Relaxed structures: PdPt2NiSi4

Hydrostatic pressure was applied to PdPt2NiSi4. The atoms and the lattice relaxed at each pressure.

PdPt2NiSi4 (Pm), at 2 GPa, relaxed in r2SCAN (VASP):
{"group": "Pm", "cell": {"a": 5.439, "b": 3.501, "c": 5.924, "beta": 90.09}, "sites": [["Ni", "1a", 0.0017, 0, 0.8047], ["Pd", "1b", 0.9977, 0.5, 0.1827], ["Pt", "1a", 0.5036, 0, 0.6974], ["Pt", "1b", 0.501, 0.5, 0.305], ["Si", "1a", 0.1683, 0, 0.4337], ["Si", "1a", 0.6834, 0, 0.0738], ["Si", "1b", 0.3106, 0.5, 0.9121], ["Si", "1b", 0.8337, 0.5, 0.5905]]}

PdPt2NiSi4 (Pm), at 2 GPa, relaxed in PBEsol (GPAW):
{"group": "Pm", "cell": {"a": 5.42, "b": 3.501, "c": 5.893, "beta": 90.13}, "sites": [["Ni", "1a", 0.0047, 0, 0.8069], ["Pd", "1b", 0.9952, 0.5, 0.1817], ["Pt", "1a", 0.5062, 0, 0.695], ["Pt", "1b", 0.4986, 0.5, 0.3071], ["Si", "1a", 0.168, 0, 0.4308], ["Si", "1a", 0.6834, 0, 0.0751], ["Si", "1b", 0.3095, 0.5, 0.9101], ["Si", "1b", 0.8343, 0.5, 0.5933]]}

PdPt2NiSi4 (Pm), at 2 GPa, relaxed in LDA (SIESTA):
{"group": "Pm", "cell": {"a": 5.394, "b": 3.474, "c": 5.863, "beta": 90.14}, "sites": [["Ni", "1a", 0.0056, 0, 0.8066], ["Pd", "1b", 0.9947, 0.5, 0.1814], ["Pt", "1a", 0.5072, 0, 0.6946], ["Pt", "1b", 0.4981, 0.5, 0.3073], ["Si", "1a", 0.1676, 0, 0.4313], ["Si", "1a", 0.6838, 0, 0.0749], ["Si", "1b", 0.3076, 0.5, 0.9087], ["Si", "1b", 0.8354, 0.5, 0.5951]]}

PdPt2NiSi4 (Pm), at 4 GPa, relaxed in r2SCAN (VASP):
{"group": "Pm", "cell": {"a": 5.421, "b": 3.488, "c": 5.905, "beta": 90.11}, "sites": [["Ni", "1a", 0.0026, 0, 0.8054], ["Pd", "1b", 0.997, 0.5, 0.1824], ["Pt", "1a", 0.5043, 0, 0.6969], ["Pt", "1b", 0.5003, 0.5, 0.3053], ["Si", "1a", 0.1676, 0, 0.4338], ["Si", "1a", 0.683, 0, 0.0736], ["Si", "1b", 0.3106, 0.5, 0.912], ["Si", "1b", 0.8346, 0.5, 0.5907]]}

PdPt2NiSi4 (Pm), at 4 GPa, relaxed in PBEsol (GPAW):
{"group": "Pm", "cell": {"a": 5.403, "b": 3.489, "c": 5.873, "beta": 90.15}, "sites": [["Ni", "1a", 0.0055, 0, 0.8075], ["Pd", "1b", 0.9946, 0.5, 0.1814], ["Pt", "1a", 0.5068, 0, 0.6944], ["Pt", "1b", 0.498, 0.5, 0.3073], ["Si", "1a", 0.1672, 0, 0.4309], ["Si", "1a", 0.683, 0, 0.075], ["Si", "1b", 0.3097, 0.5, 0.91], ["Si", "1b", 0.8352, 0.5, 0.5935]]}

PdPt2NiSi4 (Pm), at 4 GPa, relaxed in LDA (SIESTA):
{"group": "Pm", "cell": {"a": 5.378, "b": 3.462, "c": 5.844, "beta": 90.15}, "sites": [["Ni", "1a", 0.0062, 0, 0.8073], ["Pd", "1b", 0.9942, 0.5, 0.1809], ["Pt", "1a", 0.5077, 0, 0.6941], ["Pt", "1b", 0.4975, 0.5, 0.3076], ["Si", "1a", 0.1666, 0, 0.4314], ["Si", "1a", 0.6833, 0, 0.0748], ["Si", "1b", 0.3081, 0.5, 0.9088], ["Si", "1b", 0.8364, 0.5, 0.5951]]}

PdPt2NiSi4 (Pm), at 8 GPa, relaxed in r2SCAN (VASP):
{"group": "Pm", "cell": {"a": 5.39, "b": 3.463, "c": 5.87, "beta": 90.16}, "sites": [["Ni", "1a", 0.004, 0, 0.8067], ["Pd", "1b", 0.9958, 0.5, 0.1817], ["Pt", "1a", 0.5056, 0, 0.6959], ["Pt", "1b", 0.4991, 0.5, 0.3057], ["Si", "1a", 0.1663, 0, 0.434], ["Si", "1a", 0.6823, 0, 0.0733], ["Si", "1b", 0.3107, 0.5, 0.9118], ["Si", "1b", 0.8362, 0.5, 0.591]]}

PdPt2NiSi4 (Pm), at 8 GPa, relaxed in PBEsol (GPAW):
{"group": "Pm", "cell": {"a": 5.372, "b": 3.465, "c": 5.838, "beta": 90.19}, "sites": [["Ni", "1a", 0.0067, 0, 0.8087], ["Pd", "1b", 0.9936, 0.5, 0.1807], ["Pt", "1a", 0.5079, 0, 0.6935], ["Pt", "1b", 0.4969, 0.5, 0.3076], ["Si", "1a", 0.1658, 0, 0.4311], ["Si", "1a", 0.6823, 0, 0.0747], ["Si", "1b", 0.3101, 0.5, 0.9099], ["Si", "1b", 0.8367, 0.5, 0.5938]]}

PdPt2NiSi4 (Pm), at 8 GPa, relaxed in LDA (SIESTA):
{"group": "Pm", "cell": {"a": 5.347, "b": 3.44, "c": 5.811, "beta": 90.19}, "sites": [["Ni", "1a", 0.0074, 0, 0.8084], ["Pd", "1b", 0.9932, 0.5, 0.1804], ["Pt", "1a", 0.5088, 0, 0.6932], ["Pt", "1b", 0.4965, 0.5, 0.3078], ["Si", "1a", 0.1652, 0, 0.4316], ["Si", "1a", 0.6825, 0, 0.0745], ["Si", "1b", 0.3085, 0.5, 0.9088], ["Si", "1b", 0.8379, 0.5, 0.5953]]}
